Crystal record: MgMoF6 (Fm-3m)

MgMoF6 was derived from MgTiF6 (Fm-3m) by replacing Ti by Mo.

How was it computed?
VASP relaxed the cell in r2SCAN, with PBE PAW potentials (F, Mg, Mo_sv), a 520 eV cutoff, Gaussian smearing of 0.1 eV. That geometry also served for r2SCAN+SOC (VASP). A copy was also relaxed with PBEsol (VASP) and the machine-learned potential MACE-MPA-0.

Computing times, on virtual CPUs of a shared Intel Xeon server
Method | k-points | One run
r2SCAN (VASP) | 9×9×9 | not given
r2SCAN (GPAW) | 9×9×9 | 3.1 min on 6 CPUs
PBEsol (VASP) | 9×9×9 | not given
SCAN (GPAW) | 9×9×9 | 4 min on 4 CPUs
r2SCAN+SOC (VASP) | 9×9×9 | not given
TASK (VASP) | 9×9×9 | not given
MACE-MPA-0 | n/a | under 1 s on 1 CPU
PBEsol+DMFT (w2dynamics) | 12×12×12 | not given
One run is the wall time to compute the 8-atom cell from scratch, at fixed geometry with those k-points, plus any analysis of its bands, orbitals and charges, which differs between methods. DMFT's k-points and times are for primitive cells, which can have fewer atoms, and one run covers its bands and all the iterations of its loop.

r2SCAN often misses the gap of magnetic compounds like this one. The density of states is a broadened average over interpolated bands, and can be 20% or more from the value at the Fermi level itself. Bulk MgMoF6 was computed with parallel spins. At its relaxed geometry under PBEsol, the lower of two antiparallel starts ends about 20 meV per magnetic atom higher, and no other order was tried.

What does the calculation predict?
Property | r2SCAN | PBEsol | r2SCAN+SOC | MACE-MPA-0
Formation energy (eV/atom) | −3.128 | −2.849 | n/a | n/a
Spin moment per atom (μB) | 0.25 | 0.25 | 0.25 | n/a
Volume per atom (Å³) | 15.07 | 15.12 | n/a | 16.26
Bulk modulus (GPa) | n/a | n/a | n/a | 68
Density of states at E_F (states/eV per atom) | 0.87 | 0.86 | 0.74 | n/a

It has no band gap in r2SCAN, and the states at the Fermi level are mainly Mo d. The hybrid HSE06 in the program VASP has no result, as it failed a test of convergence. Dynamical mean-field theory (PBEsol+DMFT in w2dynamics; U = 3.7 eV and J = 0.53 eV on Mo d; a static U of 12 eV on F p) describes the paramagnet at 600 K. Such results depend on U and J, and a gap is typically 0.6 eV off. The paramagnet is an insulator, whose states are 83% Mo d just below the gap and 88% just above. It has a gap of about 1.3 eV and unscreened d moments of up to 1.9 μB.

What is known of its stability?
At 0 K, MACE-MPA-0 finds it unstable, with imaginary vibration at the zone centre (down to 39i cm⁻¹).

Where are the atoms?
The crystal is cubic, Fm-3m (No. 225), with a = 7.842 Å. Its sites are F 24e (0, 0, 0.250); Mg 4a (0, 0, 0); Mo 4b (0, 0, 1/2).